Relaxed structures: Rh

Films of Rh with (0001) faces were cut to different thicknesses. Each has the bulk's composition, and bare surfaces. The in-plane lattice was held at the bulk's, and all atoms relaxed.

The (0001) surface of Rh (P63/mmc), 6.6 Å film, relaxed in PBE (VASP):
3
Lattice="2.7243 0 0 -1.3621 2.3593 0 0 0 17.385" pbc="T T F"
Rh 1.362 0.786 6.529
Rh 0 1.573 8.692
Rh 1.362 0.786 10.856

The (0001) surface of Rh (P63/mmc), 11.0 Å film, relaxed in PBE (VASP):
5
Lattice="2.7243 0 0 -1.3621 2.3593 0 0 0 21.7699" pbc="T T F"
Rh 1.362 0.786 6.54
Rh 0 1.573 8.694
Rh 1.362 0.786 10.885
Rh 0 1.573 13.076
Rh 1.362 0.786 15.23
